Relaxed structures: Mo

Films of Mo with (110) faces were cut to different thicknesses. Each has the bulk's composition, and bare surfaces. The in-plane lattice was held at the bulk's, and all atoms relaxed.

The (110) surface of Mo (Im-3m), 15.6 Å film, relaxed in PBE:
7
Lattice="2.7367 0 0 -0.9122 2.5802 0 0 0 26.414" pbc="T T F"
Mo 0.912 1.29 6.593
Mo 0 0 8.719
Mo 0.912 1.29 10.969
Mo 0 0 13.207
Mo 0.912 1.29 15.445
Mo 0 0 17.695
Mo 0.912 1.29 19.821
